Relaxed structures: VW2NbS8

One point defect at a time was put into VW2NbS8: S vacancy (site 3 of 4); S vacancy (site 4 of 4); V-on-W antisite (site 2 of 2). The perfect cell has 24 atoms. Its lattice was held, and the atoms relaxed.

A neutral S vacancy (site 3 of 4) in VW2NbS8 (Pmm2), 24-atom cell, spin-polarized, relaxed in PBE+D3(BJ):
23
Lattice="-3.1895 0 -5.5197 3.1895 0 -5.5197 0 -11.9422 0" pbc="T T T"
S 0 -4.408 -10.126
V 0 -0.003 -10.123
S -1.584 -7.525 -7.362
S 1.584 -7.525 -7.362
S -1.625 -4.424 -7.384
S 1.625 -4.424 -7.384
Nb -1.595 0.001 -7.351
Nb 1.595 0.001 -7.351
S 0 -10.374 -6.372
W 0 -5.967 -6.446
S 0 -1.56 -6.375
S 0 -7.523 -4.616
S 0 -4.424 -4.57
V 0 -0.003 -4.604
S -1.594 -10.429 -3.734
S 1.594 -10.429 -3.734
W -1.631 -5.973 -3.708
W 1.631 -5.973 -3.708
S -1.595 -1.51 -3.732
S 1.595 -1.51 -3.732
W 0 -5.974 -0.884
S 0 -1.561 -0.854
S 0 -10.373 -0.849

A neutral S vacancy (site 4 of 4) in VW2NbS8 (Pmm2), 24-atom cell, spin-polarized, relaxed in PBE+D3(BJ):
23
Lattice="-3.1895 0 -5.5197 3.1895 0 -5.5197 0 -11.9422 0" pbc="T T T"
V -0.209 -11.868 -10.228
S 0.004 -7.525 -10.107
S -0.002 -4.402 -10.106
Nb -1.595 -11.899 -7.36
S 1.595 -7.523 -7.352
S -1.595 -4.402 -7.35
S -1.595 -7.525 -7.347
S 1.595 -4.4 -7.35
Nb 1.595 -0.046 -7.233
S 0.041 -10.319 -6.432
W 0 -5.963 -6.429
S -0.045 -1.568 -6.334
V 0.209 -11.868 -4.708
S -0.004 -7.525 -4.587
S 0.002 -4.402 -4.586
S -1.595 -10.902 -3.799
S 1.595 -10.316 -3.741
W -1.595 -5.961 -3.669
W 1.595 -5.967 -3.668
S 1.595 -1.507 -3.707
S -0.041 -10.319 -0.913
W 0 -5.963 -0.909
S 0.045 -1.568 -0.814

A neutral V-on-W antisite (site 2 of 2) in VW2NbS8 (Pmm2), 24-atom cell, spin-polarized, relaxed in PBE+D3(BJ):
{"group": "Amm2", "cell": {"a": 11.942, "b": 6.379, "c": 11.039}, "sites": [["Nb", "2a", 0, 0, 0.4167], ["Nb", "2a", 0, 0, 0.9167], ["S", "4c", 0.1266, 0, 0.0889], ["S", "4c", 0.1268, 0, 0.5889], ["S", "4c", 0.37, 0, 0.4163], ["S", "4c", 0.3724, 0, 0.9194], ["S", "8f", 0.1312, 0.2499, 0.8282], ["S", "8f", 0.3725, 0.2453, 0.1647], ["V", "2b", 0.5, 0, 0.083], ["V", "4d", 0, 0.25, 0.1678], ["W", "2b", 0.5, 0, 0.5834], ["W", "4e", 0.5, 0.2495, 0.8328]]}
